Ce3ZrO8 (C2/m)

This crystal was built from Ce3HfO8 (C2/m; itself made from CeO2 by substitution) by replacing Hf by Zr.

The DFT code relaxed the cell in PBEsol, with the DFT code's soft PAW datasets, plane waves to 420 eV, Gaussian smearing of 0.02 eV. That geometry also served for the hybrid HSE03. A copy was also relaxed with the machine-learned potential MACE-MPA-0+D3(BJ) and r2SCAN.

Computing times, on virtual CPUs of a shared Intel Xeon (Granite Rapids) server
Method | k-points | One run
PBEsol | 7×7×4 | 95 s on 1 CPU
r2SCAN | 7×7×4 | 80 s on 2 CPUs
HSE03 | 4×4×2 | 2.8 min on 2 CPUs
MACE-MPA-0+D3(BJ) | n/a | under 1 s on 1 CPU
One run is the wall time to compute the 12-atom cell from scratch, at fixed geometry with those k-points, plus any analysis of its bands, orbitals and charges, which differs between methods.

data_Ce3ZrO8
_symmetry_space_group_name_H-M 'C2/m'
_symmetry_Int_Tables_number 12
_cell_length_a 12.422
_cell_length_b 3.772
_cell_length_c 6.512
_cell_angle_alpha 90
_cell_angle_beta 99.9
_cell_angle_gamma 90
loop_
_atom_site_label
_atom_site_fract_x
_atom_site_fract_y
_atom_site_fract_z
O1 0.5578 0 0.1986
O2 0.3188 0 0.439
O3 0.0599 0 0.6745
O4 0.187 0 0.063
Ce1 0 0 0
Ce2 0.2481 0 0.7463
Zr1 0 0.5 0.5

Ce has 8 O at 2.29 to 2.38 Å; Zr has 8 O at 2.20 to 2.26 Å.

At 0 K, PBEsol finds no imaginary vibration at the zone centre.

Property | PBEsol | HSE03 | MACE-MPA-0+D3(BJ) | r2SCAN
Band gap (eV) | 2.00 | 3.40 | n/a | 2.21
Formation energy (eV/atom) | −3.470 | n/a | −3.635 | −3.682
Volume per atom (Å³) | 12.53 | n/a | 12.80 | 12.78
Bulk modulus (GPa) | 205 | n/a | 196 | n/a
Shear modulus (GPa) | 84 | n/a | 69 | n/a
Debye temperature from elasticity (K) | 496 | n/a | 451 | n/a

In PBEsol the gap is nearly direct; the valence edge is mainly O p; the conduction edge is mainly Ce f.

A sample of this composition has been made, with a cell that fits Fm-3m (Summer et al., 2023).